Relaxed structures: TaB2

Biaxial strain was applied to TaB2 in the (10-10) plane. Positive strain is tensile. The atoms and the rest of the lattice relaxed, so that the only stress is the imposed one.

TaB2 (P6/mmm), -1.2% biaxial strain in the (10-10) plane, relaxed in r2SCAN (our DFT code):
{"group": "Cmmm", "cell": {"a": 3.051, "b": 5.385, "c": 3.272}, "sites": [["B", "4j", 0, 0.3331, 0.5], ["Ta", "2a", 0, 0, 0]]}

TaB2 (P6/mmm), -1.2% biaxial strain in the (10-10) plane, relaxed in PBEsol (our DFT code):
{"group": "Cmmm", "cell": {"a": 3.047, "b": 5.38, "c": 3.248}, "sites": [["B", "4j", 0, 0.3332, 0.5], ["Ta", "2a", 0, 0, 0]]}

TaB2 (P6/mmm), -1.2% biaxial strain in the (10-10) plane, relaxed in BEEF-vdW (VASP):
{"group": "Cmmm", "cell": {"a": 3.06, "b": 5.402, "c": 3.292}, "sites": [["B", "4j", 0, 0.3331, 0.5], ["Ta", "2a", 0, 0, 0]]}

TaB2 (P6/mmm), -1.2% biaxial strain in the (10-10) plane, relaxed in SCAN (VASP):
{"group": "Cmmm", "cell": {"a": 3.036, "b": 5.361, "c": 3.276}, "sites": [["B", "4j", 0, 0.3331, 0.5], ["Ta", "2a", 0, 0, 0]]}

TaB2 (P6/mmm), -1.2% biaxial strain in the (10-10) plane, relaxed in HSE06 (our DFT code):
{"group": "Cmmm", "cell": {"a": 3.05, "b": 5.382, "c": 3.256}, "sites": [["B", "4j", 0, 0.3332, 0.5], ["Ta", "2a", 0, 0, 0]]}

TaB2 (P6/mmm), +1.2% biaxial strain in the (10-10) plane, relaxed in r2SCAN (our DFT code):
{"group": "Cmmm", "cell": {"a": 3.125, "b": 5.315, "c": 3.351}, "sites": [["B", "4j", 0, 0.3334, 0.5], ["Ta", "2a", 0, 0, 0]]}

TaB2 (P6/mmm), +1.2% biaxial strain in the (10-10) plane, relaxed in PBEsol (our DFT code):
{"group": "Cmmm", "cell": {"a": 3.121, "b": 5.309, "c": 3.327}, "sites": [["B", "4j", 0, 0.3333, 0.5], ["Ta", "2a", 0, 0, 0]]}

TaB2 (P6/mmm), +1.2% biaxial strain in the (10-10) plane, relaxed in BEEF-vdW (VASP):
{"group": "Cmmm", "cell": {"a": 3.134, "b": 5.331, "c": 3.372}, "sites": [["B", "4j", 0, 0.3334, 0.5], ["Ta", "2a", 0, 0, 0]]}

TaB2 (P6/mmm), +1.2% biaxial strain in the (10-10) plane, relaxed in SCAN (VASP):
{"group": "Cmmm", "cell": {"a": 3.11, "b": 5.289, "c": 3.355}, "sites": [["B", "4j", 0, 0.3334, 0.5], ["Ta", "2a", 0, 0, 0]]}

TaB2 (P6/mmm), +1.2% biaxial strain in the (10-10) plane, relaxed in HSE06 (our DFT code):
{"group": "Cmmm", "cell": {"a": 3.124, "b": 5.315, "c": 3.335}, "sites": [["B", "4j", 0, 0.3333, 0.5], ["Ta", "2a", 0, 0, 0]]}

TaB2 (P6/mmm), +2.4% biaxial strain in the (10-10) plane, relaxed in r2SCAN (our DFT code):
{"group": "Cmmm", "cell": {"a": 3.162, "b": 5.284, "c": 3.391}, "sites": [["B", "4j", 0, 0.3335, 0.5], ["Ta", "2a", 0, 0, 0]]}

TaB2 (P6/mmm), +2.4% biaxial strain in the (10-10) plane, relaxed in PBEsol (our DFT code):
{"group": "Cmmm", "cell": {"a": 3.158, "b": 5.277, "c": 3.367}, "sites": [["B", "4j", 0, 0.3333, 0.5], ["Ta", "2a", 0, 0, 0]]}

TaB2 (P6/mmm), +2.4% biaxial strain in the (10-10) plane, relaxed in vdW-DF-cx (VASP):
{"group": "Cmmm", "cell": {"a": 3.168, "b": 5.292, "c": 3.39}, "sites": [["B", "4j", 0, 0.3333, 0.5], ["Ta", "2a", 0, 0, 0]]}

TaB2 (P6/mmm), +2.4% biaxial strain in the (10-10) plane, relaxed in BEEF-vdW (VASP):
{"group": "Cmmm", "cell": {"a": 3.171, "b": 5.299, "c": 3.412}, "sites": [["B", "4j", 0, 0.3335, 0.5], ["Ta", "2a", 0, 0, 0]]}

TaB2 (P6/mmm), +2.4% biaxial strain in the (10-10) plane, relaxed in SCAN (VASP):
{"group": "Cmmm", "cell": {"a": 3.147, "b": 5.256, "c": 3.395}, "sites": [["B", "4j", 0, 0.3334, 0.5], ["Ta", "2a", 0, 0, 0]]}

TaB2 (P6/mmm), +2.4% biaxial strain in the (10-10) plane, relaxed in HSE06 (our DFT code):
{"group": "Cmmm", "cell": {"a": 3.161, "b": 5.283, "c": 3.375}, "sites": [["B", "4j", 0, 0.3331, 0.5], ["Ta", "2a", 0, 0, 0]]}

TaB2 (P6/mmm), +2.4% biaxial strain in the (10-10) plane, other dimensions held, relaxed in r2SCAN (our DFT code):
{"group": "Cmmm", "cell": {"a": 3.162, "b": 5.348, "c": 3.391}, "sites": [["B", "4j", 0, 0.3335, 0.5], ["Ta", "2a", 0, 0, 0]]}

TaB2 (P6/mmm), +2.4% biaxial strain in the (10-10) plane, other dimensions held, relaxed in PBEsol (our DFT code):
{"group": "Cmmm", "cell": {"a": 3.158, "b": 5.342, "c": 3.367}, "sites": [["B", "4j", 0, 0.3334, 0.5], ["Ta", "2a", 0, 0, 0]]}

TaB2 (P6/mmm), +2.4% biaxial strain in the (10-10) plane, other dimensions held, relaxed in BEEF-vdW (VASP):
{"group": "Cmmm", "cell": {"a": 3.171, "b": 5.364, "c": 3.412}, "sites": [["B", "4j", 0, 0.3335, 0.5], ["Ta", "2a", 0, 0, 0]]}

TaB2 (P6/mmm), +2.4% biaxial strain in the (10-10) plane, other dimensions held, relaxed in SCAN (VASP):
{"group": "Cmmm", "cell": {"a": 3.147, "b": 5.323, "c": 3.395}, "sites": [["B", "4j", 0, 0.3334, 0.5], ["Ta", "2a", 0, 0, 0]]}

TaB2 (P6/mmm), +2.4% biaxial strain in the (10-10) plane, other dimensions held, relaxed in HSE06 (our DFT code):
{"group": "Cmmm", "cell": {"a": 3.161, "b": 5.347, "c": 3.375}, "sites": [["B", "4j", 0, 0.3333, 0.5], ["Ta", "2a", 0, 0, 0]]}
